Relaxed structures: AuNi

In AuNi, every Au atom was replaced by Pd, Ag or Hg. Each began in the structure of AuNi, and the atoms and the lattice relaxed within its symmetry.

AuNi (Pm-3m), relaxed in vdW-DF3-opt2 (Quantum ESPRESSO):
{"group": "Pm-3m", "cell": {"a": 3.025}, "sites": [["Au", "1b", 0.5, 0.5, 0.5], ["Ni", "1a", 0, 0, 0]]}

PdNi (Pm-3m), spin-polarized, unstable to distortion according to a learned potential, relaxed in r2SCAN (our DFT code):
{"group": "Pm-3m", "cell": {"a": 2.958}, "sites": [["Ni", "1a", 0, 0, 0], ["Pd", "1b", 0.5, 0.5, 0.5]]}

PdNi (Pm-3m), spin-polarized, unstable to distortion according to a learned potential, relaxed in r2SCAN+rVV10 (our DFT code):
{"group": "Pm-3m", "cell": {"a": 2.945}, "sites": [["Ni", "1a", 0, 0, 0], ["Pd", "1b", 0.5, 0.5, 0.5]]}

PdNi (Pm-3m), spin-polarized, unstable to distortion according to a learned potential, relaxed in HSE06 (our DFT code):
{"group": "Pm-3m", "cell": {"a": 2.975}, "sites": [["Ni", "1a", 0, 0, 0], ["Pd", "1b", 0.5, 0.5, 0.5]]}

AgNi (Pm-3m), spin-polarized, relaxed in r2SCAN (our DFT code):
{"group": "Pm-3m", "cell": {"a": 3.019}, "sites": [["Ag", "1b", 0.5, 0.5, 0.5], ["Ni", "1a", 0, 0, 0]]}

AgNi (Pm-3m), spin-polarized, relaxed in LDA (VASP):
{"group": "Pm-3m", "cell": {"a": 2.963}, "sites": [["Ag", "1b", 0.5, 0.5, 0.5], ["Ni", "1a", 0, 0, 0]]}

AgNi (Pm-3m), spin-polarized, relaxed in r2SCAN+rVV10 (our DFT code):
{"group": "Pm-3m", "cell": {"a": 3.004}, "sites": [["Ag", "1b", 0.5, 0.5, 0.5], ["Ni", "1a", 0, 0, 0]]}

AgNi (Pm-3m), spin-polarized, relaxed in HSE06 (our DFT code):
{"group": "Pm-3m", "cell": {"a": 3.033}, "sites": [["Ag", "1b", 0.5, 0.5, 0.5], ["Ni", "1a", 0, 0, 0]]}

HgNi (Pm-3m), relaxed in r2SCAN (our DFT code):
{"group": "Pm-3m", "cell": {"a": 3.11}, "sites": [["Hg", "1b", 0.5, 0.5, 0.5], ["Ni", "1a", 0, 0, 0]]}

HgNi (Pm-3m), relaxed in PBEsol (our DFT code):
{"group": "Pm-3m", "cell": {"a": 3.089}, "sites": [["Hg", "1b", 0.5, 0.5, 0.5], ["Ni", "1a", 0, 0, 0]]}

HgNi (Pm-3m), relaxed in vdW-DF3-opt2 (Quantum ESPRESSO):
{"group": "Pm-3m", "cell": {"a": 3.106}, "sites": [["Hg", "1b", 0.5, 0.5, 0.5], ["Ni", "1a", 0, 0, 0]]}

HgNi (Pm-3m), relaxed in LDA (VASP):
{"group": "Pm-3m", "cell": {"a": 3.069}, "sites": [["Hg", "1b", 0.5, 0.5, 0.5], ["Ni", "1a", 0, 0, 0]]}

HgNi (Pm-3m), relaxed in r2SCAN+rVV10 (our DFT code):
{"group": "Pm-3m", "cell": {"a": 3.094}, "sites": [["Hg", "1b", 0.5, 0.5, 0.5], ["Ni", "1a", 0, 0, 0]]}

HgNi (Pm-3m), relaxed in HSE06 (our DFT code):
{"group": "Pm-3m", "cell": {"a": 3.112}, "sites": [["Hg", "1b", 0.5, 0.5, 0.5], ["Ni", "1a", 0, 0, 0]]}

HgNi (Pm-3m), held on the lattice of AuNi, spin-polarized, relaxed in r2SCAN (our DFT code):
{"group": "Pm-3m", "cell": {"a": 3.029}, "sites": [["Hg", "1b", 0.5, 0.5, 0.5], ["Ni", "1a", 0, 0, 0]]}

HgNi (Pm-3m), held on the lattice of AuNi, spin-polarized, relaxed in PBEsol (our DFT code):
{"group": "Pm-3m", "cell": {"a": 3.009}, "sites": [["Hg", "1b", 0.5, 0.5, 0.5], ["Ni", "1a", 0, 0, 0]]}

HgNi (Pm-3m), held on the lattice of AuNi, spin-polarized, relaxed in LDA (VASP):
{"group": "Pm-3m", "cell": {"a": 2.984}, "sites": [["Hg", "1b", 0.5, 0.5, 0.5], ["Ni", "1a", 0, 0, 0]]}

HgNi (Pm-3m), held on the lattice of AuNi, spin-polarized, relaxed in r2SCAN+rVV10 (our DFT code):
{"group": "Pm-3m", "cell": {"a": 3.015}, "sites": [["Hg", "1b", 0.5, 0.5, 0.5], ["Ni", "1a", 0, 0, 0]]}
